Relaxed structures: Zr2Zn2GaAl

In Zr2Zn2GaAl, every Al atom was replaced by Ge or Sn. Each began in the structure of Zr2Zn2GaAl, and the atoms and the lattice relaxed within its symmetry.

Zr2Zn2GaAl (P-6m2), relaxed in optPBE-vdW (VASP):
{"group": "P-6m2", "cell": {"a": 4.337, "c": 6.516}, "sites": [["Al", "1e", "2/3", "1/3", 0], ["Ga", "1d", "1/3", "2/3", 0.5], ["Zn", "1c", "1/3", "2/3", 0], ["Zn", "1f", "2/3", "1/3", 0.5], ["Zr", "2g", 0, 0, 0.2494]]}

Zr2Zn2GaAl (P-6m2), relaxed in HSEsol (our DFT code):
{"group": "P-6m2", "cell": {"a": 4.281, "c": 6.406}, "sites": [["Al", "1e", "2/3", "1/3", 0], ["Ga", "1d", "1/3", "2/3", 0.5], ["Zn", "1c", "1/3", "2/3", 0], ["Zn", "1f", "2/3", "1/3", 0.5], ["Zr", "2g", 0, 0, 0.2492]]}

Zr2Zn2GaAl (P-6m2), relaxed in HSE06 (our DFT code):
{"group": "P-6m2", "cell": {"a": 4.324, "c": 6.444}, "sites": [["Al", "1e", "2/3", "1/3", 0], ["Ga", "1d", "1/3", "2/3", 0.5], ["Zn", "1c", "1/3", "2/3", 0], ["Zn", "1f", "2/3", "1/3", 0.5], ["Zr", "2g", 0, 0, 0.2487]]}

Zr2Zn2GaGe (P-6m2), unstable to distortion according to a learned potential, relaxed in PBEsol (our DFT code):
{"group": "P-6m2", "cell": {"a": 4.196, "c": 6.556}, "sites": [["Ga", "1d", "1/3", "2/3", 0.5], ["Ge", "1e", "2/3", "1/3", 0], ["Zn", "1c", "1/3", "2/3", 0], ["Zn", "1f", "2/3", "1/3", 0.5], ["Zr", "2g", 0, 0, 0.249]]}

Zr2Zn2GaGe (P-6m2), unstable to distortion according to a learned potential, relaxed in optPBE-vdW (VASP):
{"group": "P-6m2", "cell": {"a": 4.273, "c": 6.654}, "sites": [["Ga", "1d", "1/3", "2/3", 0.5], ["Ge", "1e", "2/3", "1/3", 0], ["Zn", "1c", "1/3", "2/3", 0], ["Zn", "1f", "2/3", "1/3", 0.5], ["Zr", "2g", 0, 0, 0.249]]}

Zr2Zn2GaGe (P-6m2), unstable to distortion according to a learned potential, relaxed in HSEsol (our DFT code):
{"group": "P-6m2", "cell": {"a": 4.22, "c": 6.47}, "sites": [["Ga", "1d", "1/3", "2/3", 0.5], ["Ge", "1e", "2/3", "1/3", 0], ["Zn", "1c", "1/3", "2/3", 0], ["Zn", "1f", "2/3", "1/3", 0.5], ["Zr", "2g", 0, 0, 0.2494]]}

Zr2Zn2GaGe (P-6m2), unstable to distortion according to a learned potential, relaxed in HSE06 (our DFT code):
{"group": "P-6m2", "cell": {"a": 4.265, "c": 6.515}, "sites": [["Ga", "1d", "1/3", "2/3", 0.5], ["Ge", "1e", "2/3", "1/3", 0], ["Zn", "1c", "1/3", "2/3", 0], ["Zn", "1f", "2/3", "1/3", 0.5], ["Zr", "2g", 0, 0, 0.2493]]}

Zr2Zn2GaSn (P-6m2), unstable to distortion according to a learned potential, relaxed in PBEsol (our DFT code):
{"group": "P-6m2", "cell": {"a": 4.354, "c": 6.557}, "sites": [["Ga", "1d", "1/3", "2/3", 0.5], ["Sn", "1e", "2/3", "1/3", 0], ["Zn", "1c", "1/3", "2/3", 0], ["Zn", "1f", "2/3", "1/3", 0.5], ["Zr", "2g", 0, 0, 0.2577]]}

Zr2Zn2GaSn (P-6m2), unstable to distortion according to a learned potential, relaxed in optPBE-vdW (VASP):
{"group": "P-6m2", "cell": {"a": 4.44, "c": 6.639}, "sites": [["Ga", "1d", "1/3", "2/3", 0.5], ["Sn", "1e", "2/3", "1/3", 0], ["Zn", "1c", "1/3", "2/3", 0], ["Zn", "1f", "2/3", "1/3", 0.5], ["Zr", "2g", 0, 0, 0.2581]]}

Zr2Zn2GaSn (P-6m2), unstable to distortion according to a learned potential, relaxed in HSEsol (our DFT code):
{"group": "P-6m2", "cell": {"a": 4.366, "c": 6.508}, "sites": [["Ga", "1d", "1/3", "2/3", 0.5], ["Sn", "1e", "2/3", "1/3", 0], ["Zn", "1c", "1/3", "2/3", 0], ["Zn", "1f", "2/3", "1/3", 0.5], ["Zr", "2g", 0, 0, 0.2574]]}

Zr2Zn2GaSn (P-6m2), unstable to distortion according to a learned potential, relaxed in HSE06 (our DFT code):
{"group": "P-6m2", "cell": {"a": 4.412, "c": 6.559}, "sites": [["Ga", "1d", "1/3", "2/3", 0.5], ["Sn", "1e", "2/3", "1/3", 0], ["Zn", "1c", "1/3", "2/3", 0], ["Zn", "1f", "2/3", "1/3", 0.5], ["Zr", "2g", 0, 0, 0.2573]]}

Zr2Zn2GaSn (P-6m2), held on the lattice of Zr2Zn2GaAl, relaxed in r2SCAN (our DFT code):
{"group": "P-6m2", "cell": {"a": 4.293, "c": 6.482}, "sites": [["Ga", "1d", "1/3", "2/3", 0.5], ["Sn", "1e", "2/3", "1/3", 0], ["Zn", "1c", "1/3", "2/3", 0], ["Zn", "1f", "2/3", "1/3", 0.5], ["Zr", "2g", 0, 0, 0.2577]]}

Zr2Zn2GaSn (P-6m2), held on the lattice of Zr2Zn2GaAl, relaxed in PBEsol (our DFT code):
{"group": "P-6m2", "cell": {"a": 4.271, "c": 6.414}, "sites": [["Ga", "1d", "1/3", "2/3", 0.5], ["Sn", "1e", "2/3", "1/3", 0], ["Zn", "1c", "1/3", "2/3", 0], ["Zn", "1f", "2/3", "1/3", 0.5], ["Zr", "2g", 0, 0, 0.2576]]}

Zr2Zn2GaSn (P-6m2), held on the lattice of Zr2Zn2GaAl, relaxed in optPBE-vdW (VASP):
{"group": "P-6m2", "cell": {"a": 4.337, "c": 6.516}, "sites": [["Ga", "1d", "1/3", "2/3", 0.5], ["Sn", "1e", "2/3", "1/3", 0], ["Zn", "1c", "1/3", "2/3", 0], ["Zn", "1f", "2/3", "1/3", 0.5], ["Zr", "2g", 0, 0, 0.2579]]}

Zr2Zn2GaSn (P-6m2), held on the lattice of Zr2Zn2GaAl, relaxed in HSEsol (our DFT code):
{"group": "P-6m2", "cell": {"a": 4.279, "c": 6.409}, "sites": [["Ga", "1d", "1/3", "2/3", 0.5], ["Sn", "1e", "2/3", "1/3", 0], ["Zn", "1c", "1/3", "2/3", 0], ["Zn", "1f", "2/3", "1/3", 0.5], ["Zr", "2g", 0, 0, 0.2575]]}

Zr2Zn2GaSn (P-6m2), held on the lattice of Zr2Zn2GaAl, relaxed in HSE06 (our DFT code):
{"group": "P-6m2", "cell": {"a": 4.325, "c": 6.444}, "sites": [["Ga", "1d", "1/3", "2/3", 0.5], ["Sn", "1e", "2/3", "1/3", 0], ["Zn", "1c", "1/3", "2/3", 0], ["Zn", "1f", "2/3", "1/3", 0.5], ["Zr", "2g", 0, 0, 0.2573]]}
